Relaxed structures: MgZr2N

In MgZr2N, a fraction x of the Zr atoms was replaced by Hf. Every composition used one cell of 12 atoms with 6 of these sites, and the atoms and the lattice relaxed.

MgZr2N (C2/m), relaxed in PBEsol:
{"group": "C2/m", "cell": {"a": 5.584, "b": 3.281, "c": 7.975, "beta": 105.73}, "sites": [["Mg", "2a", 0, 0, 0], ["N", "2d", 0, 0.5, 0.5], ["Zr", "4i", 0.2282, 0, 0.6597]]}

Mg3HfZr5N3 (Cm), relaxed in r2SCAN:
{"group": "Cm", "cell": {"a": 5.676, "b": 9.826, "c": 7.924, "beta": 103.8}, "sites": [["Hf", "2a", 0.281, 0.5, 0.3433], ["Mg", "2a", 0.4972, 0.5, 0.0004], ["Mg", "4b", 0.002, 0.3349, 0.0015], ["N", "2a", 0.004, 0.5, 0.498], ["N", "4b", 0.4971, 0.3357, 0.4983], ["Zr", "2a", 0.2228, 0, 0.6604], ["Zr", "4b", 0.2189, 0.332, 0.6607], ["Zr", "4b", 0.2795, 0.1668, 0.3385]]}

Mg3HfZr5N3 (Cm), relaxed in HISS:
{"group": "Cm", "cell": {"a": 5.668, "b": 9.817, "c": 7.868, "beta": 103.92}, "sites": [["Hf", "2a", 0.281, 0.5, 0.3432], ["Mg", "2a", 0.4981, 0.5, 0.0001], ["Mg", "4b", 0.0014, 0.3344, 0.0011], ["N", "2a", 0.0034, 0.5, 0.4986], ["N", "4b", 0.4977, 0.3352, 0.4988], ["Zr", "2a", 0.2217, 0, 0.6589], ["Zr", "4b", 0.2188, 0.3323, 0.6591], ["Zr", "4b", 0.2801, 0.1667, 0.3405]]}

Mg3HfZr5N3 (Cm), relaxed in HSE06:
{"group": "Cm", "cell": {"a": 5.681, "b": 9.835, "c": 7.868, "beta": 103.89}, "sites": [["Hf", "2a", 0.2812, 0.5, 0.3434], ["Mg", "2a", 0.4982, 0.5, 0], ["Mg", "4b", 0.0013, 0.3343, 0.0011], ["N", "2a", 0.0034, 0.5, 0.4987], ["N", "4b", 0.4977, 0.3353, 0.4989], ["Zr", "2a", 0.2217, 0, 0.6586], ["Zr", "4b", 0.2184, 0.3323, 0.6587], ["Zr", "4b", 0.2804, 0.1667, 0.341]]}

Mg3Hf4Zr2N3 (P-1), relaxed in r2SCAN:
{"group": "P-1", "cell": {"a": 5.617, "b": 5.617, "c": 7.89, "alpha": 76.24, "beta": 83.19, "gamma": 60.01}, "sites": [["Hf", "2i", 0.0024, 0.7774, 0.6599], ["Hf", "2i", 0.3336, 0.1154, 0.6601], ["Mg", "1a", 0, 0, 0], ["Mg", "2i", 0.3303, 0.3303, 0.001], ["N", "1g", 0, 0.5, 0.5], ["N", "2i", 0.3291, 0.8418, 0.5002], ["Zr", "2i", 0.3358, 0.5551, 0.3354]]}

Mg3Hf4Zr2N3 (P-1), relaxed in HISS:
{"group": "P-1", "cell": {"a": 5.624, "b": 5.626, "c": 7.834, "alpha": 83.09, "beta": 76.07, "gamma": 60.01}, "sites": [["Hf", "2i", 0.0515, 0.8335, 0.3406], ["Hf", "2i", 0.2799, 0.4983, 0.6591], ["Mg", "1e", 0.5, 0.5, 0], ["Mg", "2i", 0.1626, 0.1687, 0.0009], ["N", "1g", 0, 0.5, 0.5], ["N", "2i", 0.3298, 0.8298, 0.4998], ["Zr", "2i", 0.3895, 0.1647, 0.338]]}

Mg3Hf4Zr2N3 (P-1), relaxed in HSE06:
{"group": "P-1", "cell": {"a": 5.637, "b": 5.637, "c": 7.84, "alpha": 96.89, "beta": 96.89, "gamma": 119.99}, "sites": [["Hf", "2i", 0.1154, 0.9489, 0.3407], ["Hf", "2i", 0.2216, 0.7198, 0.659], ["Mg", "1c", 0, 0.5, 0], ["Mg", "2i", 0.3314, 0.163, 0.9991], ["N", "1f", 0.5, 0, 0.5], ["N", "2i", 0.1595, 0.3298, 0.5002], ["Zr", "2i", 0.4462, 0.6107, 0.3383]]}

Mg3Hf5ZrN3 (Cm), relaxed in r2SCAN:
{"group": "Cm", "cell": {"a": 5.598, "b": 9.697, "c": 7.88, "beta": 103.74}, "sites": [["Hf", "2a", 0.0517, 0.5, 0.6617], ["Hf", "4b", 0.0552, 0.1654, 0.6615], ["Hf", "4b", 0.1129, 0.3334, 0.3393], ["Mg", "2a", 0.3359, 0, 0.9995], ["Mg", "4b", 0.3315, 0.3319, 0.9985], ["N", "2a", 0.3298, 0.5, 0.502], ["N", "4b", 0.336, 0.1687, 0.5018], ["Zr", "2a", 0.1113, 0, 0.3345]]}

Mg3Hf5ZrN3 (Cm), relaxed in HISS:
{"group": "Cm", "cell": {"a": 5.608, "b": 9.716, "c": 7.825, "beta": 103.87}, "sites": [["Hf", "2a", 0.0518, 0.5, 0.6605], ["Hf", "4b", 0.0544, 0.1657, 0.6603], ["Hf", "4b", 0.1133, 0.3334, 0.3401], ["Mg", "2a", 0.335, 0, 0.9998], ["Mg", "4b", 0.3321, 0.3324, 0.9989], ["N", "2a", 0.3303, 0.5, 0.5014], ["N", "4b", 0.3355, 0.1684, 0.5013], ["Zr", "2a", 0.1123, 0, 0.3371]]}

Mg3Hf5ZrN3 (Cm), relaxed in HSE06:
{"group": "Cm", "cell": {"a": 5.623, "b": 9.737, "c": 7.83, "beta": 103.85}, "sites": [["Hf", "2a", 0.1152, 0, 0.3397], ["Hf", "4b", 0.0532, 0.1666, 0.6597], ["Hf", "4b", 0.1124, 0.3343, 0.3399], ["Mg", "2a", 0.3318, 0, 0.0002], ["Mg", "4b", 0.3345, 0.3325, 0.001], ["N", "2a", 0.3364, 0.5, 0.4987], ["N", "4b", 0.3312, 0.1684, 0.4988], ["Zr", "2a", 0.0541, 0.5, 0.6624]]}

MgHf2N (C2/m), relaxed in PBEsol:
{"group": "C2/m", "cell": {"a": 5.543, "b": 3.202, "c": 7.834, "beta": 103.74}, "sites": [["Hf", "4i", 0.2212, 0, 0.6619], ["Mg", "2a", 0, 0, 0], ["N", "2d", 0, 0.5, 0.5]]}

MgHf2N (C2/m), relaxed in r2SCAN:
{"group": "C2/m", "cell": {"a": 5.578, "b": 3.221, "c": 7.87, "beta": 103.71}, "sites": [["Hf", "4i", 0.221, 0, 0.6624], ["Mg", "2a", 0, 0, 0], ["N", "2d", 0, 0.5, 0.5]]}

MgHf2N (C2/m), relaxed in HISS:
{"group": "C2/m", "cell": {"a": 5.592, "b": 3.229, "c": 7.817, "beta": 103.84}, "sites": [["Hf", "4i", 0.2204, 0, 0.6612], ["Mg", "2a", 0, 0, 0], ["N", "2d", 0, 0.5, 0.5]]}

MgHf2N (C2/m), relaxed in HSE06:
{"group": "C2/m", "cell": {"a": 5.608, "b": 3.237, "c": 7.823, "beta": 103.84}, "sites": [["Hf", "4i", 0.2202, 0, 0.6609], ["Mg", "2a", 0, 0, 0], ["N", "2d", 0, 0.5, 0.5]]}
